Computed properties of Mg3GeO4 (C2/m)

Mg3GeO4 was built from Sn3GeO4 (C2/m; itself made from SnO by substitution) by replacing Sn by Mg.

How was it computed?
Structure relaxed by rev-vdW-DF2 in the program VASP. Also run on that structure: the hybrid HSE06@PBE (GPAW) and r2SCAN+rVV10 (VASP).

Computing times, on virtual CPUs of a shared server
Method | k-points | One run
rev-vdW-DF2 (VASP) | 8×8×2 | not given
r2SCAN+rVV10 (VASP) | 8×8×2 | not given
HSE06@PBE (GPAW) | 4×4×1 | 3.5 min on 6 CPUs
One run is the wall time to compute the 16-atom cell from scratch, at fixed geometry with those k-points, plus any analysis of its bands, orbitals and charges, which differs between methods.

An atom moved by 0.9 Å as the cell relaxed, so its bonds may not be those that it was built with. The cell's proportions changed by 69% as it relaxed. A machine-learned potential finds that this structure, once disturbed, distorts and gains at least 256 meV per atom.

What does the calculation predict?
Property | Method and value
Band gap (eV) | rev-vdW-DF2 gives 1.68, HSE06@PBE gives 2.78, r2SCAN+rVV10 gives 2.03
Formation energy (eV/atom) | rev-vdW-DF2 gives −2.205
Volume per atom (Å³) | rev-vdW-DF2 gives 12.18
Harmonic-mean electron mass (m_e) | rev-vdW-DF2 gives 0.844

In rev-vdW-DF2 the gap is nearly direct; the valence edge is mainly O p; the conduction edge is mainly Ge p.

Where are the atoms?
The crystal is monoclinic (C2/m). Its primitive cell in POSCAR format:
Mg3GeO4
1.0
-0.3017 -2.717 -2.8577
-0.3017 2.717 -2.8577
12.7846 0 2.1801
O Ge Mg
8 2 6
Direct
0.6538 0.1106 0.8248
0.3462 0.8894 0.1752
0.8894 0.3462 0.1752
0.1106 0.6538 0.8248
0.8023 0.2718 0.3886
0.1977 0.7282 0.6114
0.7282 0.1977 0.6114
0.2718 0.8023 0.3886
0.7751 0.7751 0.9092
0.2249 0.2249 0.0908
0.8532 0.8532 0.2086
0.1468 0.1468 0.7914
0.7152 0.7152 0.652
0.2848 0.2848 0.3481
0.7906 0.7906 0.4289
0.2094 0.2094 0.5711